Monoclinic B4NPAs2 from first principles

This crystal was built from Ga4NPAs2 (Pm; itself made from GaAs by substitution) by replacing Ga by B.

Structure relaxed by r2SCAN in our DFT code. Relaxed separately: the hybrid HSE06 (our DFT code), PBEsol (our DFT code) and the machine-learned potential MACE-MPA-0.

Computing times, on virtual CPUs of a shared Intel Xeon server
Method | k-points | One run
r2SCAN (our DFT code) | 5×9×5 | 1.8 min on 1 CPU
PBEsol (our DFT code) | 5×9×5 | 62 s on 1 CPU
rSCAN (VASP) | 5×9×5 | not given
HSE12 (VASP) | 3×5×3 | not given
HSE06 (our DFT code) | 3×5×3 | 1.7 min on 1 CPU
MACE-MPA-0 | n/a | under 1 s on 1 CPU
One run is the wall time to compute the 8-atom cell from scratch, at fixed geometry with those k-points, plus any analysis of its bands, orbitals and charges, which differs between methods. Semilocal runs correct the energies, forces and stresses of HSE06 (our DFT code) for a coarse k-mesh, and a single run's time leaves them out.

A machine-learned potential finds that this structure, once disturbed, distorts and gains at least 72 meV per atom. The formation energy's elemental references include orthorhombic P. The HSE06 k-mesh is coarse, which can put its gap about 0.1 eV off.

The crystal is monoclinic (Pm). Its primitive cell in fractional coordinates:
a, b, c = 5.182, 3.144, 5.446 Å; α, β, γ = 90°, 90.19°, 90°
N 0.1279 0.5 0.8441
P 0.6293 0.5 0.1537
B 0.0213 0 0.7071
B 0.4427 0.5 0.8452
B 0.0093 0.5 0.1168
B 0.5237 0 0.3242
As 0.6177 0 0.6806
As 0.1322 0 0.3283

Property | r2SCAN | HSE06 | PBEsol | MACE-MPA-0
Band gap (eV) | 0.30 | 0.85 | 0.02 | n/a
Formation energy (eV/atom) | −0.096 | −0.093 | −0.091 | −0.060
Volume per atom (Å³) | 11.09 | 10.96 | 10.95 | 11.54
Harmonic-mean electron mass (m_e) | 0.477 | 0.478 | n/a | n/a
Harmonic-mean hole mass (m_e) | 0.30 | 0.30 | n/a | n/a
Highest TO phonon at Γ (cm⁻¹) | 856 | n/a | 871 | 678

In r2SCAN the gap is indirect; the valence edge is mainly B p and As p; the conduction edge is mainly B p and B s. The hybrid HSE12 in the program VASP disagrees on the band gap, giving 1.16 eV.

At 0 K, r2SCAN finds it unstable, with imaginary vibration at the zone centre (down to 184i cm⁻¹).